Computed properties of Ba2HfRuO6 (P4/mmm)

Ba2HfRuO6 was modelled from Ba2TiRuO6 (Cm; itself made from BaTiO3 by substitution) by replacing Ti by Hf.

Method
The geometry is from r2SCAN (our DFT code, 500 eV cutoff) under symmetry constraints. Single-point runs followed with LDA (our DFT code). Values from PBEsol (VASP) and the machine-learned potential MACE-MPA-0 follow a separate relaxation.

Computing times, on virtual CPUs of a shared Intel Xeon (Granite Rapids) server
Method | k-points | One run
r2SCAN (our DFT code) | 9×9×4 | 2.1 min on 2 CPUs
r2SCAN (VASP) | 9×9×4 | not given
PBEsol (VASP) | 9×9×4 | not given
LDA (our DFT code) | 9×9×4 | 97 s on 1 CPU
r2SCAN (our DFT code, second run) | 9×9×4 | 2.6 min on 2 CPUs
HSE06 (our DFT code) | 5×5×3 | 3.3 min on 4 CPUs
MACE-MPA-0 | n/a | under 1 s on 1 CPU
One run is the wall time to compute the 10-atom cell from scratch, at fixed geometry with those k-points, plus any analysis of its bands, orbitals and charges, which differs between methods.

r2SCAN tends to overstate a metal's moments. The density of states is a broadened average over interpolated bands, and can be 20% or more from the value at the Fermi level itself. The spins were started parallel, and another order may lie lower.

Structure
data_Ba2HfRuO6
_symmetry_space_group_name_H-M 'P4/mmm'
_symmetry_Int_Tables_number 123
_cell_length_a 4.098
_cell_length_b 4.098
_cell_length_c 8.197
_cell_angle_alpha 90
_cell_angle_beta 90
_cell_angle_gamma 90
loop_
_atom_site_label
_atom_site_fract_x
_atom_site_fract_y
_atom_site_fract_z
O1 0 0.5 0.5
O2 0 0 0.2556
O3 0 0.5 0
Hf1 0 0 0
Ru1 0 0 0.5
Ba1 0.5 0.5 0.2581

Properties
Property | Method and value
Formation energy (eV/atom) | r2SCAN gives −2.826, MACE-MPA-0 gives −2.696
Spin moment per atom (μB) | r2SCAN gives 0.21, PBEsol gives 0.08, LDA gives 0.05
Volume per atom (Å³) | r2SCAN gives 13.77, MACE-MPA-0 gives 14.21
Bulk modulus (GPa) | MACE-MPA-0 gives 164
Density of states at E_F (states/eV per atom) | r2SCAN gives 0.19, PBEsol gives 0.42, LDA gives 0.47

It has no band gap in r2SCAN, and the states at the Fermi level are mainly Ru d and O p.

Stability
At 0 K, MACE-MPA-0 finds no imaginary vibration in a supercell of 40 atoms.